Relaxed structures: CuNb2O6

In CuNb2O6, one Cu atom in 4 was replaced by Fe, Ag or Au. All runs used one cell of 36 atoms, in which the atoms and the lattice relaxed.

CuNb2O6 (P-1), spin-polarized, not the ground state, relaxed in r2SCAN:
{"group": "P-1", "cell": {"a": 3.85, "b": 5.149, "c": 6.469, "alpha": 67.36, "beta": 79.31, "gamma": 71.18}, "sites": [["Cu", "1a", 0, 0, 0], ["Nb", "2i", 0.1713, 0.2775, 0.3586], ["O", "2i", 0.0152, 0.683, 0.2916], ["O", "2i", 0.244, 0.2024, 0.1028], ["O", "2i", 0.3134, 0.82, 0.5737]]}

CuNb2O6 (P-1), spin-polarized, not the ground state, relaxed in HISS:
{"group": "P-1", "cell": {"a": 3.834, "b": 5.126, "c": 6.445, "alpha": 67.64, "beta": 79.65, "gamma": 71.11}, "sites": [["Cu", "1a", 0, 0, 0], ["Nb", "2i", 0.1697, 0.276, 0.3614], ["O", "2i", 0.0134, 0.6794, 0.2937], ["O", "2i", 0.24, 0.2019, 0.1082], ["O", "2i", 0.3134, 0.8218, 0.573]]}

Fe substituting for Cu in CuNb2O6 (P-1), 1 in 4, spin-polarized, not the ground state, relaxed in r2SCAN:
{"group": "P-1", "cell": {"a": 7.539, "b": 7.6, "c": 8.405, "alpha": 109.07, "beta": 96.49, "gamma": 99.82}, "sites": [["Cu", "1h", 0.5, 0.5, 0.5], ["Cu", "2i", 0.2809, 0.7189, 0.2812], ["Fe", "1a", 0, 0, 0], ["Nb", "2i", 0.092, 0.1883, 0.4531], ["Nb", "2i", 0.1477, 0.5739, 0.7971], ["Nb", "2i", 0.3561, 0.939, 0.6997], ["Nb", "2i", 0.4097, 0.3172, 0.0498], ["O", "2i", 0.0306, 0.6508, 0.3047], ["O", "2i", 0.0502, 0.7314, 0.9562], ["O", "2i", 0.1088, 0.7176, 0.643], ["O", "2i", 0.1381, 0.0761, 0.243], ["O", "2i", 0.16, 0.019, 0.5743], ["O", "2i", 0.2323, 0.0927, 0.9345], ["O", "2i", 0.2704, 0.4126, 0.5659], ["O", "2i", 0.3349, 0.4892, 0.9295], ["O", "2i", 0.3615, 0.4446, 0.2579], ["O", "2i", 0.4044, 0.7855, 0.8446], ["O", "2i", 0.4453, 0.8102, 0.5196], ["O", "2i", 0.4766, 0.8276, 0.1914]]}

Fe substituting for Cu in CuNb2O6 (P-1), 1 in 4, spin-polarized, not the ground state, relaxed in PBEsol:
{"group": "P-1", "cell": {"a": 7.499, "b": 7.593, "c": 8.37, "alpha": 109.2, "beta": 96.19, "gamma": 99.87}, "sites": [["Cu", "1h", 0.5, 0.5, 0.5], ["Cu", "2i", 0.2842, 0.7142, 0.2844], ["Fe", "1a", 0, 0, 0], ["Nb", "2i", 0.0909, 0.1884, 0.4541], ["Nb", "2i", 0.1484, 0.574, 0.7961], ["Nb", "2i", 0.3556, 0.9397, 0.7007], ["Nb", "2i", 0.4108, 0.3171, 0.0484], ["O", "2i", 0.0328, 0.6502, 0.3058], ["O", "2i", 0.0496, 0.7335, 0.9554], ["O", "2i", 0.1104, 0.7182, 0.6424], ["O", "2i", 0.1372, 0.0772, 0.2422], ["O", "2i", 0.1598, 0.0193, 0.5748], ["O", "2i", 0.2326, 0.0922, 0.9333], ["O", "2i", 0.27, 0.4137, 0.5671], ["O", "2i", 0.3342, 0.4894, 0.9297], ["O", "2i", 0.3636, 0.4454, 0.2596], ["O", "2i", 0.4045, 0.7865, 0.8455], ["O", "2i", 0.4471, 0.8112, 0.5195], ["O", "2i", 0.4764, 0.8251, 0.1914]]}

Fe substituting for Cu in CuNb2O6 (P-1), 1 in 4, spin-polarized, not the ground state, relaxed in HSE06:
{"group": "P-1", "cell": {"a": 7.58, "b": 7.592, "c": 8.397, "alpha": 109.04, "beta": 96.82, "gamma": 99.8}, "sites": [["Cu", "1h", 0.5, 0.5, 0.5], ["Cu", "2i", 0.2778, 0.7249, 0.2785], ["Fe", "1a", 0, 0, 0], ["Nb", "2i", 0.0901, 0.1885, 0.4542], ["Nb", "2i", 0.1492, 0.5744, 0.797], ["Nb", "2i", 0.3532, 0.9382, 0.7003], ["Nb", "2i", 0.4117, 0.3176, 0.0497], ["O", "2i", 0.0271, 0.6495, 0.3037], ["O", "2i", 0.0537, 0.7315, 0.9547], ["O", "2i", 0.1088, 0.7173, 0.643], ["O", "2i", 0.1336, 0.0767, 0.2451], ["O", "2i", 0.1591, 0.0186, 0.5742], ["O", "2i", 0.2329, 0.0956, 0.9374], ["O", "2i", 0.2686, 0.4101, 0.5648], ["O", "2i", 0.3356, 0.4902, 0.9308], ["O", "2i", 0.3655, 0.441, 0.2563], ["O", "2i", 0.4022, 0.7846, 0.8447], ["O", "2i", 0.4402, 0.8117, 0.5217], ["O", "2i", 0.4794, 0.8307, 0.1918]]}

Fe substituting for Cu in CuNb2O6 (P-1), 1 in 4, spin-polarized, not the ground state, relaxed in HISS:
{"group": "P-1", "cell": {"a": 7.536, "b": 7.567, "c": 8.358, "alpha": 109.21, "beta": 96.51, "gamma": 99.76}, "sites": [["Cu", "1h", 0.5, 0.5, 0.5], ["Cu", "2i", 0.2773, 0.7248, 0.2781], ["Fe", "1a", 0, 0, 0], ["Nb", "2i", 0.0901, 0.1889, 0.4549], ["Nb", "2i", 0.1495, 0.5743, 0.7967], ["Nb", "2i", 0.3534, 0.9381, 0.7002], ["Nb", "2i", 0.4114, 0.3171, 0.049], ["O", "2i", 0.0264, 0.6504, 0.3055], ["O", "2i", 0.0528, 0.7305, 0.9546], ["O", "2i", 0.1094, 0.7186, 0.6439], ["O", "2i", 0.1337, 0.0772, 0.2451], ["O", "2i", 0.1593, 0.0183, 0.5736], ["O", "2i", 0.2331, 0.0943, 0.9362], ["O", "2i", 0.2685, 0.411, 0.5653], ["O", "2i", 0.3357, 0.49, 0.9304], ["O", "2i", 0.3648, 0.4408, 0.2556], ["O", "2i", 0.4019, 0.7835, 0.8439], ["O", "2i", 0.4419, 0.8115, 0.5218], ["O", "2i", 0.4796, 0.8302, 0.1905]]}

Ag substituting for Cu in CuNb2O6 (P-1), 1 in 4, spin-polarized, not the ground state, relaxed in r2SCAN:
{"group": "P-1", "cell": {"a": 7.738, "b": 7.876, "c": 8.184, "alpha": 97.56, "beta": 108.02, "gamma": 101.94}, "sites": [["Ag", "1a", 0, 0, 0], ["Cu", "1h", 0.5, 0.5, 0.5], ["Cu", "2i", 0.2444, 0.753, 0.749], ["Nb", "2i", 0.0601, 0.6584, 0.2981], ["Nb", "2i", 0.1874, 0.0956, 0.4542], ["Nb", "2i", 0.3199, 0.4168, 0.0546], ["Nb", "2i", 0.4346, 0.8443, 0.2004], ["O", "2i", 0.0286, 0.1506, 0.5901], ["O", "2i", 0.064, 0.1616, 0.2589], ["O", "2i", 0.0937, 0.2433, 0.9348], ["O", "2i", 0.1587, 0.5258, 0.8104], ["O", "2i", 0.1819, 0.6223, 0.5111], ["O", "2i", 0.2264, 0.6005, 0.17], ["O", "2i", 0.271, 0.9109, 0.3269], ["O", "2i", 0.3175, 0.8864, 0.9895], ["O", "2i", 0.3406, 0.9788, 0.6875], ["O", "2i", 0.4134, 0.2728, 0.5667], ["O", "2i", 0.4318, 0.3648, 0.262], ["O", "2i", 0.4765, 0.3453, 0.9202]]}

Ag substituting for Cu in CuNb2O6 (P-1), 1 in 4, spin-polarized, not the ground state, relaxed in PBEsol:
{"group": "P-1", "cell": {"a": 7.743, "b": 7.888, "c": 8.119, "alpha": 97.07, "beta": 108.02, "gamma": 102.35}, "sites": [["Ag", "1a", 0, 0, 0], ["Cu", "1h", 0.5, 0.5, 0.5], ["Cu", "2i", 0.2444, 0.7528, 0.75], ["Nb", "2i", 0.0598, 0.6606, 0.2966], ["Nb", "2i", 0.1873, 0.0933, 0.4554], ["Nb", "2i", 0.319, 0.4192, 0.0521], ["Nb", "2i", 0.4353, 0.8422, 0.2029], ["O", "2i", 0.0288, 0.1498, 0.5901], ["O", "2i", 0.0669, 0.1588, 0.2569], ["O", "2i", 0.0927, 0.2432, 0.9331], ["O", "2i", 0.1604, 0.5253, 0.8124], ["O", "2i", 0.1789, 0.6269, 0.514], ["O", "2i", 0.2256, 0.6006, 0.1706], ["O", "2i", 0.2714, 0.9099, 0.3271], ["O", "2i", 0.3188, 0.8814, 0.9877], ["O", "2i", 0.3398, 0.9785, 0.6871], ["O", "2i", 0.4146, 0.2722, 0.568], ["O", "2i", 0.4288, 0.3692, 0.2638], ["O", "2i", 0.4757, 0.3452, 0.9205]]}

Ag substituting for Cu in CuNb2O6 (P-1), 1 in 4, spin-polarized, not the ground state, relaxed in HSE06:
{"group": "P-1", "cell": {"a": 7.728, "b": 7.953, "c": 8.166, "alpha": 97.95, "beta": 107.6, "gamma": 102.28}, "sites": [["Ag", "1a", 0, 0, 0], ["Cu", "1h", 0.5, 0.5, 0.5], ["Cu", "2i", 0.2453, 0.7524, 0.7489], ["Nb", "2i", 0.0596, 0.6608, 0.2977], ["Nb", "2i", 0.1884, 0.0922, 0.4547], ["Nb", "2i", 0.3183, 0.4181, 0.0534], ["Nb", "2i", 0.4355, 0.8412, 0.2009], ["O", "2i", 0.0282, 0.1502, 0.5889], ["O", "2i", 0.0675, 0.1531, 0.259], ["O", "2i", 0.0941, 0.2438, 0.9361], ["O", "2i", 0.1575, 0.5225, 0.8089], ["O", "2i", 0.1792, 0.6252, 0.5081], ["O", "2i", 0.2261, 0.6008, 0.1697], ["O", "2i", 0.2718, 0.9085, 0.3276], ["O", "2i", 0.3211, 0.8814, 0.9919], ["O", "2i", 0.3417, 0.9818, 0.6889], ["O", "2i", 0.412, 0.2696, 0.5649], ["O", "2i", 0.4296, 0.3694, 0.2591], ["O", "2i", 0.4761, 0.347, 0.9199]]}

Ag substituting for Cu in CuNb2O6 (P-1), 1 in 4, spin-polarized, not the ground state, relaxed in HISS:
{"group": "P-1", "cell": {"a": 7.697, "b": 7.895, "c": 8.133, "alpha": 97.65, "beta": 107.89, "gamma": 102.1}, "sites": [["Ag", "1a", 0, 0, 0], ["Cu", "1h", 0.5, 0.5, 0.5], ["Cu", "2i", 0.245, 0.7523, 0.7489], ["Nb", "2i", 0.0601, 0.6605, 0.2977], ["Nb", "2i", 0.1881, 0.0923, 0.4548], ["Nb", "2i", 0.3179, 0.4176, 0.0525], ["Nb", "2i", 0.4356, 0.8415, 0.2012], ["O", "2i", 0.0275, 0.1501, 0.5885], ["O", "2i", 0.0663, 0.1537, 0.2589], ["O", "2i", 0.0938, 0.2429, 0.9355], ["O", "2i", 0.1579, 0.5223, 0.8102], ["O", "2i", 0.1802, 0.6237, 0.508], ["O", "2i", 0.2265, 0.601, 0.1697], ["O", "2i", 0.2711, 0.9082, 0.3273], ["O", "2i", 0.3202, 0.8827, 0.9922], ["O", "2i", 0.3414, 0.9815, 0.688], ["O", "2i", 0.4122, 0.2694, 0.5656], ["O", "2i", 0.43, 0.3689, 0.2588], ["O", "2i", 0.4765, 0.3469, 0.92]]}

Au substituting for Cu in CuNb2O6 (P-1), 1 in 4, spin-polarized, not the ground state, relaxed in r2SCAN:
{"group": "P-1", "cell": {"a": 7.75, "b": 7.922, "c": 8.167, "alpha": 97.55, "beta": 107.68, "gamma": 102.39}, "sites": [["Au", "1a", 0, 0, 0], ["Cu", "1h", 0.5, 0.5, 0.5], ["Cu", "2i", 0.2476, 0.7511, 0.7485], ["Nb", "2i", 0.0604, 0.6591, 0.2985], ["Nb", "2i", 0.1885, 0.0935, 0.4547], ["Nb", "2i", 0.3194, 0.4171, 0.0545], ["Nb", "2i", 0.4366, 0.8426, 0.2014], ["O", "2i", 0.0285, 0.1514, 0.5889], ["O", "2i", 0.0651, 0.1553, 0.2558], ["O", "2i", 0.0912, 0.2426, 0.9361], ["O", "2i", 0.1593, 0.5238, 0.8104], ["O", "2i", 0.1814, 0.622, 0.5103], ["O", "2i", 0.2267, 0.5999, 0.1703], ["O", "2i", 0.2721, 0.9096, 0.3271], ["O", "2i", 0.325, 0.8808, 0.9886], ["O", "2i", 0.3388, 0.9795, 0.686], ["O", "2i", 0.4129, 0.272, 0.5655], ["O", "2i", 0.4314, 0.3655, 0.2612], ["O", "2i", 0.4735, 0.3468, 0.9175]]}

Au substituting for Cu in CuNb2O6 (P-1), 1 in 4, spin-polarized, not the ground state, relaxed in PBEsol:
{"group": "P-1", "cell": {"a": 7.766, "b": 7.956, "c": 8.096, "alpha": 97.07, "beta": 107.73, "gamma": 102.84}, "sites": [["Au", "1a", 0, 0, 0], ["Cu", "1h", 0.5, 0.5, 0.5], ["Cu", "2i", 0.2534, 0.7465, 0.7487], ["Nb", "2i", 0.0653, 0.6615, 0.3012], ["Nb", "2i", 0.1939, 0.0876, 0.464], ["Nb", "2i", 0.3172, 0.4161, 0.0506], ["Nb", "2i", 0.4354, 0.8372, 0.2022], ["O", "2i", 0.0266, 0.1552, 0.581], ["O", "2i", 0.0744, 0.131, 0.2449], ["O", "2i", 0.0888, 0.2303, 0.9372], ["O", "2i", 0.1591, 0.5153, 0.8143], ["O", "2i", 0.1822, 0.6155, 0.5107], ["O", "2i", 0.2258, 0.5978, 0.1686], ["O", "2i", 0.2737, 0.9038, 0.3294], ["O", "2i", 0.3264, 0.8767, 0.9871], ["O", "2i", 0.3374, 0.9818, 0.6817], ["O", "2i", 0.4134, 0.2694, 0.5662], ["O", "2i", 0.4308, 0.3685, 0.2595], ["O", "2i", 0.4729, 0.3483, 0.9164]]}

Au substituting for Cu in CuNb2O6 (P-1), 1 in 4, spin-polarized, not the ground state, relaxed in HSE06:
{"group": "P-1", "cell": {"a": 7.736, "b": 7.991, "c": 8.155, "alpha": 97.97, "beta": 107.26, "gamma": 102.66}, "sites": [["Au", "1a", 0, 0, 0], ["Cu", "1h", 0.5, 0.5, 0.5], ["Cu", "2i", 0.2474, 0.7511, 0.7484], ["Nb", "2i", 0.0595, 0.6616, 0.2977], ["Nb", "2i", 0.1892, 0.0911, 0.4551], ["Nb", "2i", 0.3181, 0.4186, 0.0537], ["Nb", "2i", 0.4372, 0.8401, 0.2018], ["O", "2i", 0.0288, 0.1503, 0.5891], ["O", "2i", 0.0684, 0.1512, 0.2588], ["O", "2i", 0.0921, 0.2442, 0.9376], ["O", "2i", 0.1582, 0.521, 0.8088], ["O", "2i", 0.178, 0.6257, 0.5075], ["O", "2i", 0.2264, 0.6006, 0.17], ["O", "2i", 0.2724, 0.9081, 0.3274], ["O", "2i", 0.3277, 0.8767, 0.9911], ["O", "2i", 0.3402, 0.9822, 0.6878], ["O", "2i", 0.4122, 0.2691, 0.5641], ["O", "2i", 0.4294, 0.3704, 0.2589], ["O", "2i", 0.4736, 0.3481, 0.9178]]}

Au substituting for Cu in CuNb2O6 (P-1), 1 in 4, spin-polarized, not the ground state, relaxed in HISS:
{"group": "P-1", "cell": {"a": 7.704, "b": 7.931, "c": 8.124, "alpha": 97.69, "beta": 107.56, "gamma": 102.46}, "sites": [["Au", "1a", 0, 0, 0], ["Cu", "1h", 0.5, 0.5, 0.5], ["Cu", "2i", 0.2466, 0.7512, 0.7484], ["Nb", "2i", 0.0598, 0.6613, 0.2976], ["Nb", "2i", 0.1888, 0.0915, 0.4551], ["Nb", "2i", 0.3178, 0.4183, 0.053], ["Nb", "2i", 0.4371, 0.8406, 0.2019], ["O", "2i", 0.0282, 0.15, 0.5892], ["O", "2i", 0.0667, 0.153, 0.2595], ["O", "2i", 0.092, 0.2438, 0.937], ["O", "2i", 0.1585, 0.521, 0.81], ["O", "2i", 0.1788, 0.6245, 0.5074], ["O", "2i", 0.2268, 0.601, 0.1701], ["O", "2i", 0.2716, 0.9082, 0.327], ["O", "2i", 0.3267, 0.8781, 0.9913], ["O", "2i", 0.34, 0.9818, 0.687], ["O", "2i", 0.4125, 0.269, 0.565], ["O", "2i", 0.4298, 0.3702, 0.2588], ["O", "2i", 0.4742, 0.3479, 0.9182]]}
